Relaxed structures: MgZnO2

Biaxial strain was applied to MgZnO2 in the (110) plane. Positive strain is tensile. Indices refer to the conventional cell of the ordered crystal (P4/mmm). On the cubic axes of the simpler crystal in which Mg and Zn aren't told apart, (110) is of the type {100}. The atoms and the rest of the lattice relaxed, so that the only stress is the imposed one.

MgZnO2 (P4/mmm), relaxed in PBEsol (GPAW):
{"group": "P4/mmm", "cell": {"a": 3.003, "c": 4.238}, "sites": [["Mg", "1d", 0.5, 0.5, 0.5], ["O", "1b", 0, 0, 0.5], ["O", "1c", 0.5, 0.5, 0], ["Zn", "1a", 0, 0, 0]]}

MgZnO2 (P4/mmm), relaxed in WC (Quantum ESPRESSO):
{"group": "P4/mmm", "cell": {"a": 3.009, "c": 4.246}, "sites": [["Mg", "1d", 0.5, 0.5, 0.5], ["O", "1b", 0, 0, 0.5], ["O", "1c", 0.5, 0.5, 0], ["Zn", "1a", 0, 0, 0]]}

MgZnO2 (P4/mmm), relaxed in LDA (CP2K):
{"group": "P4/mmm", "cell": {"a": 2.984, "c": 4.221}, "sites": [["Mg", "1d", 0.5, 0.5, 0.5], ["O", "1b", 0, 0, 0.5], ["O", "1c", 0.5, 0.5, 0], ["Zn", "1a", 0, 0, 0]]}

MgZnO2 (P4/mmm), +0.8% biaxial strain in the (110) plane, relaxed in PBEsol (GPAW):
{"group": "Cmmm", "cell": {"a": 4.218, "b": 4.281, "c": 4.272}, "sites": [["Mg", "2c", 0, 0.5, 0.5], ["O", "2b", 0, 0.5, 0], ["O", "2d", 0, 0, 0.5], ["Zn", "2a", 0, 0, 0]]}

MgZnO2 (P4/mmm), +0.8% biaxial strain in the (110) plane, relaxed in WC (Quantum ESPRESSO):
{"group": "Cmmm", "cell": {"a": 4.225, "b": 4.289, "c": 4.28}, "sites": [["Mg", "2c", 0, 0.5, 0.5], ["O", "2b", 0, 0.5, 0], ["O", "2d", 0, 0, 0.5], ["Zn", "2a", 0, 0, 0]]}

MgZnO2 (P4/mmm), +0.8% biaxial strain in the (110) plane, relaxed in r2SCAN (VASP):
{"group": "Cmmm", "cell": {"a": 4.213, "b": 4.277, "c": 4.27}, "sites": [["Mg", "2c", 0, 0.5, 0.5], ["O", "2b", 0, 0.5, 0], ["O", "2d", 0, 0, 0.5], ["Zn", "2a", 0, 0, 0]]}

MgZnO2 (P4/mmm), +0.8% biaxial strain in the (110) plane, relaxed in LDA (CP2K):
{"group": "Cmmm", "cell": {"a": 4.191, "b": 4.254, "c": 4.255}, "sites": [["Mg", "2c", 0, 0.5, 0.5], ["O", "2b", 0, 0.5, 0], ["O", "2d", 0, 0, 0.5], ["Zn", "2a", 0, 0, 0]]}

MgZnO2 (P4/mmm), +1.6% biaxial strain in the (110) plane, relaxed in PBEsol (GPAW):
{"group": "Cmmm", "cell": {"a": 4.19, "b": 4.315, "c": 4.306}, "sites": [["Mg", "2c", 0, 0.5, 0.5], ["O", "2b", 0, 0.5, 0], ["O", "2d", 0, 0, 0.5], ["Zn", "2a", 0, 0, 0]]}

MgZnO2 (P4/mmm), +1.6% biaxial strain in the (110) plane, relaxed in WC (Quantum ESPRESSO):
{"group": "Cmmm", "cell": {"a": 4.196, "b": 4.323, "c": 4.314}, "sites": [["Mg", "2c", 0, 0.5, 0.5], ["O", "2b", 0, 0.5, 0], ["O", "2d", 0, 0, 0.5], ["Zn", "2a", 0, 0, 0]]}

MgZnO2 (P4/mmm), +1.6% biaxial strain in the (110) plane, relaxed in r2SCAN (VASP):
{"group": "Cmmm", "cell": {"a": 4.185, "b": 4.311, "c": 4.303}, "sites": [["Mg", "2c", 0, 0.5, 0.5], ["O", "2b", 0, 0.5, 0], ["O", "2d", 0, 0, 0.5], ["Zn", "2a", 0, 0, 0]]}

MgZnO2 (P4/mmm), +1.6% biaxial strain in the (110) plane, relaxed in LDA (CP2K):
{"group": "Cmmm", "cell": {"a": 4.163, "b": 4.288, "c": 4.289}, "sites": [["Mg", "2c", 0, 0.5, 0.5], ["O", "2b", 0, 0.5, 0], ["O", "2d", 0, 0, 0.5], ["Zn", "2a", 0, 0, 0]]}

MgZnO2 (P4/mmm), +2.4% biaxial strain in the (110) plane, relaxed in PBEsol (GPAW):
{"group": "Cmmm", "cell": {"a": 4.163, "b": 4.349, "c": 4.34}, "sites": [["Mg", "2c", 0, 0.5, 0.5], ["O", "2b", 0, 0.5, 0], ["O", "2d", 0, 0, 0.5], ["Zn", "2a", 0, 0, 0]]}

MgZnO2 (P4/mmm), +2.4% biaxial strain in the (110) plane, relaxed in WC (Quantum ESPRESSO):
{"group": "Cmmm", "cell": {"a": 4.169, "b": 4.357, "c": 4.348}, "sites": [["Mg", "2c", 0, 0.5, 0.5], ["O", "2b", 0, 0.5, 0], ["O", "2d", 0, 0, 0.5], ["Zn", "2a", 0, 0, 0]]}

MgZnO2 (P4/mmm), +2.4% biaxial strain in the (110) plane, relaxed in r2SCAN (VASP):
{"group": "Cmmm", "cell": {"a": 4.159, "b": 4.344, "c": 4.337}, "sites": [["Mg", "2c", 0, 0.5, 0.5], ["O", "2b", 0, 0.5, 0], ["O", "2d", 0, 0, 0.5], ["Zn", "2a", 0, 0, 0]]}

MgZnO2 (P4/mmm), +2.4% biaxial strain in the (110) plane, relaxed in LDA (CP2K):
{"group": "Cmmm", "cell": {"a": 4.137, "b": 4.322, "c": 4.322}, "sites": [["Mg", "2c", 0, 0.5, 0.5], ["O", "2b", 0, 0.5, 0], ["O", "2d", 0, 0, 0.5], ["Zn", "2a", 0, 0, 0]]}

MgZnO2 (P4/mmm), +2.4% biaxial strain in the (110) plane, other dimensions held, relaxed in PBEsol (GPAW):
{"group": "Cmmm", "cell": {"a": 4.247, "b": 4.349, "c": 4.34}, "sites": [["Mg", "2c", 0, 0.5, 0.5], ["O", "2b", 0, 0.5, 0], ["O", "2d", 0, 0, 0.5], ["Zn", "2a", 0, 0, 0]]}

MgZnO2 (P4/mmm), +2.4% biaxial strain in the (110) plane, other dimensions held, relaxed in WC (Quantum ESPRESSO):
{"group": "Cmmm", "cell": {"a": 4.255, "b": 4.357, "c": 4.348}, "sites": [["Mg", "2c", 0, 0.5, 0.5], ["O", "2b", 0, 0.5, 0], ["O", "2d", 0, 0, 0.5], ["Zn", "2a", 0, 0, 0]]}

MgZnO2 (P4/mmm), +2.4% biaxial strain in the (110) plane, other dimensions held, relaxed in r2SCAN (VASP):
{"group": "Cmmm", "cell": {"a": 4.243, "b": 4.344, "c": 4.337}, "sites": [["Mg", "2c", 0, 0.5, 0.5], ["O", "2b", 0, 0.5, 0], ["O", "2d", 0, 0, 0.5], ["Zn", "2a", 0, 0, 0]]}

MgZnO2 (P4/mmm), +2.4% biaxial strain in the (110) plane, other dimensions held, relaxed in LDA (CP2K):
{"group": "Cmmm", "cell": {"a": 4.22, "b": 4.322, "c": 4.322}, "sites": [["Mg", "2c", 0, 0.5, 0.5], ["O", "2b", 0, 0.5, 0], ["O", "2d", 0, 0, 0.5], ["Zn", "2a", 0, 0, 0]]}
